Relaxed structures: Hf4GaSnN2

Films of Hf4GaSnN2 with (11-20) faces were cut to different thicknesses. Each has the bulk's composition, and bare surfaces. Indices refer to the conventional cell of the ordered crystal (P-6m2). The in-plane lattice was held at the bulk's, and all atoms relaxed.

The (11-20) surface of Hf4GaSnN2 (P-6m2), 4.8 Å film, relaxed in r2SCAN:
24
Lattice="14.1966 0 0 0 5.5852 0 0 0 16.2057" pbc="T T F"
Hf 2.329 0.844 6.549
Hf 11.868 0.844 6.549
Sn 7.098 1.24 6.522
Hf 4.53 2.919 6.551
Hf 9.667 2.919 6.551
N 3.391 4.634 6.599
N 10.806 4.634 6.599
Ga 0 2.347 6.691
Ga 0 0.027 8.103
N 3.441 1.886 8.103
N 10.755 1.886 8.103
Hf 2.071 3.742 8.103
Hf 12.125 3.742 8.103
Sn 7.098 3.843 8.103
Hf 4.721 5.567 8.103
Hf 9.475 5.567 8.103
Ga 0 2.347 9.515
N 3.391 4.634 9.606
N 10.806 4.634 9.606
Hf 2.329 0.844 9.657
Hf 11.868 0.844 9.657
Sn 7.098 1.24 9.683
Hf 4.53 2.919 9.655
Hf 9.667 2.919 9.655

The (11-20) surface of Hf4GaSnN2 (P-6m2), 4.8 Å film, relaxed in PBEsol:
24
Lattice="14.1348 0 0 0 5.5479 0 0 0 16.2057" pbc="T T F"
Sn 7.067 1.208 6.537
Hf 2.312 0.834 6.574
Hf 11.822 0.834 6.574
Hf 4.526 2.895 6.571
Hf 9.609 2.895 6.571
N 3.393 4.605 6.598
N 10.742 4.605 6.598
Ga 0 2.367 6.694
Ga 0 0.004 8.103
Hf 4.7 0.003 8.103
Hf 9.435 0.003 8.103
N 3.426 1.874 8.103
N 10.709 1.874 8.103
Hf 2.092 3.708 8.103
Hf 12.043 3.708 8.103
Sn 7.067 3.816 8.103
Ga 0 2.367 9.512
Hf 2.312 0.834 9.631
Hf 11.822 0.834 9.631
Hf 4.526 2.895 9.635
Hf 9.609 2.895 9.635
N 3.393 4.605 9.608
N 10.742 4.605 9.608
Sn 7.067 1.208 9.669

The (11-20) surface of Hf4GaSnN2 (P-6m2), 6.4 Å film, relaxed in r2SCAN:
32
Lattice="14.1966 0 0 0 5.5852 0 0 0 17.8086" pbc="T T F"
Sn 7.098 1.213 6.129
Hf 4.583 2.907 6.441
Hf 9.614 2.907 6.441
Hf 2.374 0.833 6.537
Hf 11.823 0.833 6.537
N 3.502 4.672 6.62
N 10.695 4.672 6.62
Ga 0 2.366 7.097
Sn 7.098 3.768 7.766
Ga 0 5.414 7.857
Hf 4.824 0.05 8.056
Hf 9.373 0.05 8.056
N 3.588 1.906 8.077
N 10.609 1.906 8.077
Hf 2.264 3.731 8.157
Hf 11.933 3.731 8.157
Hf 2.264 0.938 9.652
Hf 11.933 0.938 9.652
N 3.588 4.699 9.731
N 10.609 4.699 9.731
Hf 4.824 2.842 9.753
Hf 9.373 2.842 9.753
Sn 7.098 0.976 10.043
Ga 0 2.621 9.952
Ga 0 5.158 10.712
N 3.502 1.88 11.188
N 10.695 1.88 11.188
Hf 2.374 3.625 11.272
Hf 11.823 3.625 11.272
Hf 4.583 0.115 11.367
Hf 9.614 0.115 11.367
Sn 7.098 4.006 11.679

The (11-20) surface of Hf4GaSnN2 (P-6m2), 6.4 Å film, relaxed in PBEsol:
32
Lattice="14.1348 0 0 0 5.5479 0 0 0 17.8086" pbc="T T F"
Sn 7.067 1.162 6.229
Hf 4.579 2.893 6.481
Hf 9.556 2.893 6.481
Hf 2.358 0.831 6.559
Hf 11.777 0.831 6.559
N 3.477 4.638 6.619
N 10.658 4.638 6.619
Ga 0 2.375 7.079
Sn 7.067 3.768 7.808
Ga 0 5.388 7.877
Hf 4.778 0.044 8.079
Hf 9.357 0.044 8.079
N 3.548 1.888 8.08
N 10.587 1.888 8.08
Hf 2.252 3.703 8.158
Hf 11.882 3.703 8.158
Hf 2.252 0.929 9.65
Hf 11.882 0.929 9.65
Hf 4.778 2.818 9.73
Hf 9.357 2.818 9.73
N 3.548 4.662 9.729
N 10.587 4.662 9.729
Ga 0 2.614 9.932
Sn 7.067 0.994 10.001
Ga 0 5.149 10.729
N 3.477 1.864 11.189
N 10.658 1.864 11.189
Hf 2.358 3.605 11.249
Hf 11.777 3.605 11.249
Hf 4.579 0.119 11.327
Hf 9.556 0.119 11.327
Sn 7.067 3.935 11.579

The (11-20) surface of Hf4GaSnN2 (P-6m2), 8.0 Å film, relaxed in r2SCAN:
40
Lattice="14.1966 0 0 0 5.5852 0 0 0 19.4114" pbc="T T F"
Sn 7.098 1.167 6.287
Hf 2.343 0.831 6.54
Hf 11.853 0.831 6.54
Hf 4.578 2.888 6.504
Hf 9.619 2.888 6.504
N 3.48 4.654 6.598
N 10.716 4.654 6.598
Ga 0 2.402 6.892
Sn 7.098 3.777 7.873
Ga 0 5.447 7.856
Hf 4.762 0.024 8.058
Hf 9.435 0.024 8.058
N 3.475 1.862 8.094
N 10.722 1.862 8.094
Hf 2.205 3.707 8.066
Hf 11.991 3.707 8.066
Hf 2.208 0.92 9.706
Hf 11.988 0.92 9.706
Sn 7.098 1.027 9.706
Hf 4.712 2.833 9.706
Hf 9.485 2.833 9.706
Ga 0 3.052 9.706
N 3.48 4.68 9.706
N 10.716 4.68 9.706
N 3.475 1.862 11.318
N 10.722 1.862 11.318
Hf 2.205 3.707 11.345
Hf 11.991 3.707 11.345
Hf 4.762 0.024 11.354
Hf 9.435 0.024 11.354
Sn 7.098 3.777 11.539
Ga 0 5.447 11.555
Ga 0 2.402 12.52
N 3.48 4.654 12.813
N 10.716 4.654 12.813
Hf 2.343 0.831 12.872
Hf 11.853 0.831 12.872
Hf 4.578 2.888 12.908
Hf 9.619 2.888 12.908
Sn 7.098 1.167 13.125

The (11-20) surface of Hf4GaSnN2 (P-6m2), 8.0 Å film, relaxed in PBEsol:
40
Lattice="14.1348 0 0 0 5.5479 0 0 0 19.4114" pbc="T T F"
Sn 7.067 1.135 6.325
Hf 4.57 2.867 6.532
Hf 9.564 2.867 6.532
Hf 2.327 0.826 6.569
Hf 11.808 0.826 6.569
N 3.463 4.62 6.606
N 10.672 4.62 6.606
Ga 0 2.429 6.856
Sn 7.067 3.756 7.895
Ga 0 5.426 7.914
Hf 4.733 0.03 8.069
Hf 9.402 0.03 8.069
N 3.459 1.854 8.102
N 10.676 1.854 8.102
Hf 2.201 3.68 8.08
Hf 11.933 3.68 8.08
Hf 2.213 0.915 9.706
Hf 11.921 0.915 9.706
Sn 7.067 1.023 9.706
Hf 4.686 2.809 9.706
Hf 9.449 2.809 9.706
Ga 0 2.952 9.706
N 3.465 4.644 9.706
N 10.67 4.644 9.706
Hf 4.733 0.03 11.342
Hf 9.402 0.03 11.342
N 3.459 1.854 11.31
N 10.676 1.854 11.31
Hf 2.201 3.68 11.331
Hf 11.933 3.68 11.331
Sn 7.067 3.756 11.516
Ga 0 5.426 11.498
Ga 0 2.429 12.555
Hf 2.327 0.826 12.842
Hf 11.808 0.826 12.842
N 3.463 4.62 12.805
N 10.672 4.62 12.805
Hf 4.57 2.867 12.879
Hf 9.564 2.867 12.879
Sn 7.067 1.135 13.086
